Cubic Co4Cu7Si from first principles

This crystal was built from NiSi2 (Fm-3m) by replacing Ni by Co, then replacing 87.5% of the Si by Cu in an ordered pattern.

How was it computed?
The DFT code relaxed the cell in PBE, with the DFT code's soft PAW datasets, plane waves to 420 eV, Gaussian smearing of 0.1 eV. A copy was also relaxed with the machine-learned potential MACE-MPA-0.

Computing times, on virtual CPUs of a shared Intel Xeon (Granite Rapids) server
Method | k-points | One run
PBE | 6×6×6 | 2.9 min on 2 CPUs
MACE-MPA-0 | n/a | under 1 s on 1 CPU
One run is the wall time to compute the 12-atom cell from scratch, at fixed geometry with those k-points, plus any analysis of its bands, orbitals and charges, which differs between methods.

The density of states is a broadened average over interpolated bands, and can be 20% or more from the value at the Fermi level itself. Bulk Co4Cu7Si was computed with parallel spins. At its relaxed geometry under PBE, the lower of two antiparallel starts ends within 15 meV per magnetic atom, so the true order is left open.

Where are the atoms?
The crystal is cubic (P-43m). Its primitive cell in fractional coordinates:
a, b, c = 5.489, 5.489, 5.489 Å; α, β, γ = 90°, 90°, 90°
Si 0.75 0.75 0.75
Cu 0.75 0.25 0.25
Cu 0.25 0.75 0.25
Cu 0.25 0.25 0.75
Cu 0.25 0.25 0.25
Cu 0.25 0.75 0.75
Cu 0.75 0.25 0.75
Cu 0.75 0.75 0.25
Co 0.9897 0.9897 0.9897
Co 0.9897 0.5103 0.5103
Co 0.5103 0.9897 0.5103
Co 0.5103 0.5103 0.9897

What does the calculation predict?
Formation energy (eV/atom): PBE gives 0.513, MACE-MPA-0 gives 0.523
Spin moment per atom (μB): PBE gives 0.38
Volume per atom (Å³): PBE gives 13.78, MACE-MPA-0 gives 14.16
Density of states within 0.4 eV of E_F (states/eV per atom): PBE gives 1.13

It has no band gap in PBE, and the states at the Fermi level are mainly Co d.

What is known of its stability?
At 0 K, MACE-MPA-0 finds it unstable, with imaginary vibration at the zone centre (down to 46i cm⁻¹). In PBE it is unstable against its elements.